Tetragonal KBaSc2O6 from first principles

This crystal was derived from KBaTi2O6 (Pmm2; itself made from KTiO3 by substitution) by replacing Ti by Sc.

How was it computed?
Structure relaxed by PBEsol in our DFT code. Relaxed separately: the machine-learned potential MACE-MPA-0.

Computing times, on virtual CPUs of a shared Intel Xeon server
Method | k-points | One run
PBEsol (our DFT code) | 9×4×8 | 1.7 min on 1 CPU
OFR2 (VASP) | 9×4×8 | not given
r2SCAN (our DFT code) | 9×4×8 | 68 s on 1 CPU
MACE-MPA-0 | n/a | under 1 s on 1 CPU
One run is the wall time to compute the 10-atom cell from scratch, at fixed geometry with those k-points, plus any analysis of its bands, orbitals and charges, which differs between methods.

The resistivity is only the part that phonons cause in a perfect, ordered crystal, by the Boltzmann equation with harmonic phonons and no thermal expansion. In tests, half of 74 compounds measured 1.1 to 2 times r2SCAN's value, or 1.2 to 2.1 times PBEsol's, in part from their defects. A quarter measured more, carbides often several times as much, and a few about a third less than was computed. Oxides are less sure: in IrO₂, both functionals give only about a quarter of a clean crystal's value. With a mean free path under about 3 nm a real metal's resistivity begins to saturate. That is left out, and may be why PBEsol puts titanium's and vanadium's about 25% high. The mean over directions is the inverse of the mean conductivity, and is near a polycrystal's value.

Where are the atoms?
The crystal is tetragonal (P4/mmm). Its primitive cell in POSCAR format:
KBaSc2O6
1.0
4.1328 0 0
0 8.3074 0
0 0 4.1328
O K Sc Ba
6 1 2 1
Direct
0.5 0.7652 0.5795
0 0 0.5795
0 0.7652 0.0795
0.5 0.2348 0.5795
0 0.5 0.5795
0 0.2348 0.0795
0.5 0.5 0.0795
0 0.7439 0.5795
0 0.2561 0.5795
0.5 0 0.0795

What is known of its stability?
At 0 K, PBEsol finds no imaginary vibration in a supercell of 180 atoms.

What does the calculation predict?
Formation energy (eV/atom): PBEsol gives −2.394, MACE-MPA-0 gives −2.521
Volume per atom (Å³): PBEsol gives 14.19, MACE-MPA-0 gives 14.99
Resistivity from phonons at 300 K (mean over directions), in μΩ cm: PBEsol gives 53.1
Bulk modulus (GPa): PBEsol gives 113, MACE-MPA-0 gives 104

It has no band gap in PBEsol, and the states at the Fermi level are mainly O p. The hybrid HSE06 in our DFT code has no result, as its relaxation didn't settle in 14 steps. The hybrid HSE06 in the program VASP has no result, as it failed a test of convergence.